Relaxed structures: TiNbCl6

Hydrostatic pressure was applied to TiNbCl6. The atoms and the lattice relaxed at each pressure.

TiNbCl6 (Fm-3m), unstable to distortion according to a learned potential, relaxed in AM05 (VASP):
{"group": "Fm-3m", "cell": {"a": 9.581}, "sites": [["Cl", "24e", 0, 0, 0.248], ["Nb", "4b", 0, 0, 0.5], ["Ti", "4a", 0, 0, 0]]}

TiNbCl6 (Fm-3m), unstable to distortion according to a learned potential, relaxed in LAK (VASP):
{"group": "Fm-3m", "cell": {"a": 9.718}, "sites": [["Cl", "24e", 0, 0, 0.248], ["Nb", "4b", 0, 0, 0.5], ["Ti", "4a", 0, 0, 0]]}

TiNbCl6 (Fm-3m), unstable to distortion according to a learned potential, relaxed in PBE (CP2K):
{"group": "Fm-3m", "cell": {"a": 9.678}, "sites": [["Cl", "24e", 0, 0, 0.2486], ["Nb", "4b", 0, 0, 0.5], ["Ti", "4a", 0, 0, 0]]}

TiNbCl6 (Fm-3m), at 1 GPa, relaxed in PBEsol (GPAW):
{"group": "Fm-3m", "cell": {"a": 9.47}, "sites": [["Cl", "24e", 0, 0, 0.2484], ["Nb", "4b", 0, 0, 0.5], ["Ti", "4a", 0, 0, 0]]}

TiNbCl6 (Fm-3m), at 1 GPa, relaxed in AM05 (VASP):
{"group": "Fm-3m", "cell": {"a": 9.526}, "sites": [["Cl", "24e", 0, 0, 0.2478], ["Nb", "4b", 0, 0, 0.5], ["Ti", "4a", 0, 0, 0]]}

TiNbCl6 (Fm-3m), at 1 GPa, relaxed in PBE (CP2K):
{"group": "Fm-3m", "cell": {"a": 9.618}, "sites": [["Cl", "24e", 0, 0, 0.2484], ["Nb", "4b", 0, 0, 0.5], ["Ti", "4a", 0, 0, 0]]}

TiNbCl6 (Fm-3m), at 2 GPa, relaxed in PBEsol (GPAW):
{"group": "Fm-3m", "cell": {"a": 9.423}, "sites": [["Cl", "24e", 0, 0, 0.2482], ["Nb", "4b", 0, 0, 0.5], ["Ti", "4a", 0, 0, 0]]}

TiNbCl6 (Fm-3m), at 2 GPa, relaxed in AM05 (VASP):
{"group": "Fm-3m", "cell": {"a": 9.475}, "sites": [["Cl", "24e", 0, 0, 0.2476], ["Nb", "4b", 0, 0, 0.5], ["Ti", "4a", 0, 0, 0]]}

TiNbCl6 (Fm-3m), at 2 GPa, relaxed in PBE (CP2K):
{"group": "Fm-3m", "cell": {"a": 9.564}, "sites": [["Cl", "24e", 0, 0, 0.2482], ["Nb", "4b", 0, 0, 0.5], ["Ti", "4a", 0, 0, 0]]}

TiNbCl6 (Fm-3m), at 4 GPa, relaxed in PBEsol (GPAW):
{"group": "Fm-3m", "cell": {"a": 9.336}, "sites": [["Cl", "24e", 0, 0, 0.2479], ["Nb", "4b", 0, 0, 0.5], ["Ti", "4a", 0, 0, 0]]}

TiNbCl6 (Fm-3m), at 4 GPa, relaxed in AM05 (VASP):
{"group": "Fm-3m", "cell": {"a": 9.384}, "sites": [["Cl", "24e", 0, 0, 0.2473], ["Nb", "4b", 0, 0, 0.5], ["Ti", "4a", 0, 0, 0]]}

TiNbCl6 (Fm-3m), at 4 GPa, relaxed in LAK (VASP):
{"group": "Fm-3m", "cell": {"a": 9.514}, "sites": [["Cl", "24e", 0, 0, 0.2475], ["Nb", "4b", 0, 0, 0.5], ["Ti", "4a", 0, 0, 0]]}

TiNbCl6 (Fm-3m), at 4 GPa, relaxed in PBE (CP2K):
{"group": "Fm-3m", "cell": {"a": 9.466}, "sites": [["Cl", "24e", 0, 0, 0.2478], ["Nb", "4b", 0, 0, 0.5], ["Ti", "4a", 0, 0, 0]]}
